Relaxed structures: Ir7Ga

The amount of Ni in Ir7Ga was varied, by putting it in place of one Ir atom (next to 12 Ir) in cells of 32 and 8 atoms. In each cell the atoms and the lattice relaxed.

Ir7Ga (Fm-3m), relaxed in LDA (Quantum ESPRESSO):
{"group": "Fm-3m", "cell": {"a": 7.615}, "sites": [["Ga", "4b", 0, 0, 0.5], ["Ir", "4a", 0, 0, 0], ["Ir", "24d", 0, 0.25, 0.25]]}

Ir7Ga (Fm-3m), relaxed in mBEEF (VASP):
{"group": "Fm-3m", "cell": {"a": 7.581}, "sites": [["Ga", "4b", 0, 0, 0.5], ["Ir", "4a", 0, 0, 0], ["Ir", "24d", 0, 0.25, 0.25]]}

Ir7Ga (Fm-3m), relaxed in r2SCAN+SOC (our DFT code):
{"group": "Fm-3m", "cell": {"a": 7.686}, "sites": [["Ga", "4b", 0, 0, 0.5], ["Ir", "4a", 0, 0, 0], ["Ir", "24d", 0, 0.25, 0.25]]}

Ir7Ga (Fm-3m), relaxed in HISS (our DFT code):
{"group": "Fm-3m", "cell": {"a": 7.618}, "sites": [["Ga", "4b", 0, 0, 0.5], ["Ir", "4a", 0, 0, 0], ["Ir", "24d", 0, 0.25, 0.25]]}

Ni substituting for Ir (next to 12 Ir) in Ir7Ga (Fm-3m), 3.57% Ni, relaxed in r2SCAN (our DFT code):
{"group": "Pm-3m", "cell": {"a": 7.666}, "sites": [["Ga", "1b", 0.5, 0.5, 0.5], ["Ga", "3d", 0, 0, 0.5], ["Ir", "3c", 0, 0.5, 0.5], ["Ir", "12i", 0, 0.2498, 0.2498], ["Ir", "12j", 0.2497, 0.2497, 0.5], ["Ni", "1a", 0, 0, 0]]}

Ni substituting for Ir (next to 12 Ir) in Ir7Ga (Fm-3m), 3.57% Ni, relaxed in PBEsol (our DFT code):
{"group": "Pm-3m", "cell": {"a": 7.64}, "sites": [["Ga", "1b", 0.5, 0.5, 0.5], ["Ga", "3d", 0, 0, 0.5], ["Ir", "3c", 0, 0.5, 0.5], ["Ir", "12i", 0, 0.2497, 0.2497], ["Ir", "12j", 0.2498, 0.2498, 0.5], ["Ni", "1a", 0, 0, 0]]}

Ni substituting for Ir (next to 12 Ir) in Ir7Ga (Fm-3m), 3.57% Ni, relaxed in mBEEF (VASP):
{"group": "Pm-3m", "cell": {"a": 7.566}, "sites": [["Ga", "1b", 0.5, 0.5, 0.5], ["Ga", "3d", 0, 0, 0.5], ["Ir", "3c", 0, 0.5, 0.5], ["Ir", "12i", 0, 0.2501, 0.2501], ["Ir", "12j", 0.2497, 0.2497, 0.5], ["Ni", "1a", 0, 0, 0]]}

Ni substituting for Ir (next to 12 Ir) in Ir7Ga (Fm-3m), 3.57% Ni, relaxed in r2SCAN+SOC (our DFT code):
{"group": "Pm-3m", "cell": {"a": 7.669}, "sites": [["Ga", "1b", 0.5, 0.5, 0.5], ["Ga", "3d", 0, 0, 0.5], ["Ir", "3c", 0, 0.5, 0.5], ["Ir", "12i", 0, 0.2497, 0.2497], ["Ir", "12j", 0.2498, 0.2498, 0.5], ["Ni", "1a", 0, 0, 0]]}

Ni substituting for Ir (next to 12 Ir) in Ir7Ga (Fm-3m), 3.57% Ni, relaxed in HISS (our DFT code):
{"group": "Pm-3m", "cell": {"a": 7.603}, "sites": [["Ga", "1b", 0.5, 0.5, 0.5], ["Ga", "3d", 0, 0, 0.5], ["Ir", "3c", 0, 0.5, 0.5], ["Ir", "12i", 0, 0.2506, 0.2506], ["Ir", "12j", 0.2492, 0.2492, 0.5], ["Ni", "1a", 0, 0, 0]]}

Ni substituting for Ir (next to 12 Ir) in Ir7Ga (Fm-3m), 3.57% Ni, relaxed in HSE06 (our DFT code):
{"group": "Pm-3m", "cell": {"a": 7.633}, "sites": [["Ga", "1b", 0.5, 0.5, 0.5], ["Ga", "3d", 0, 0, 0.5], ["Ir", "3c", 0, 0.5, 0.5], ["Ir", "12i", 0, 0.2504, 0.2504], ["Ir", "12j", 0.2493, 0.2493, 0.5], ["Ni", "1a", 0, 0, 0]]}

Ni substituting for Ir (next to 12 Ir) in Ir7Ga (Fm-3m), 14.3% Ni, relaxed in r2SCAN (our DFT code):
{"group": "Fm-3m", "cell": {"a": 7.62}, "sites": [["Ga", "4b", 0, 0, 0.5], ["Ir", "24d", 0, 0.25, 0.25], ["Ni", "4a", 0, 0, 0]]}

Ni substituting for Ir (next to 12 Ir) in Ir7Ga (Fm-3m), 14.3% Ni, relaxed in PBEsol (our DFT code):
{"group": "Fm-3m", "cell": {"a": 7.593}, "sites": [["Ga", "4b", 0, 0, 0.5], ["Ir", "24d", 0, 0.25, 0.25], ["Ni", "4a", 0, 0, 0]]}

Ni substituting for Ir (next to 12 Ir) in Ir7Ga (Fm-3m), 14.3% Ni, relaxed in LDA (Quantum ESPRESSO):
{"group": "Fm-3m", "cell": {"a": 7.548}, "sites": [["Ga", "4b", 0, 0, 0.5], ["Ir", "24d", 0, 0.25, 0.25], ["Ni", "4a", 0, 0, 0]]}

Ni substituting for Ir (next to 12 Ir) in Ir7Ga (Fm-3m), 14.3% Ni, relaxed in mBEEF (VASP):
{"group": "Fm-3m", "cell": {"a": 7.526}, "sites": [["Ga", "4b", 0, 0, 0.5], ["Ir", "24d", 0, 0.25, 0.25], ["Ni", "4a", 0, 0, 0]]}

Ni substituting for Ir (next to 12 Ir) in Ir7Ga (Fm-3m), 14.3% Ni, relaxed in r2SCAN+SOC (our DFT code):
{"group": "Fm-3m", "cell": {"a": 7.624}, "sites": [["Ga", "4b", 0, 0, 0.5], ["Ir", "24d", 0, 0.25, 0.25], ["Ni", "4a", 0, 0, 0]]}

Ni substituting for Ir (next to 12 Ir) in Ir7Ga (Fm-3m), 14.3% Ni, relaxed in HISS (our DFT code):
{"group": "Fm-3m", "cell": {"a": 7.559}, "sites": [["Ga", "4b", 0, 0, 0.5], ["Ir", "24d", 0, 0.25, 0.25], ["Ni", "4a", 0, 0, 0]]}

Ni substituting for Ir (next to 12 Ir) in Ir7Ga (Fm-3m), 14.3% Ni, relaxed in HSE06 (our DFT code):
{"group": "Fm-3m", "cell": {"a": 7.59}, "sites": [["Ga", "4b", 0, 0, 0.5], ["Ir", "24d", 0, 0.25, 0.25], ["Ni", "4a", 0, 0, 0]]}
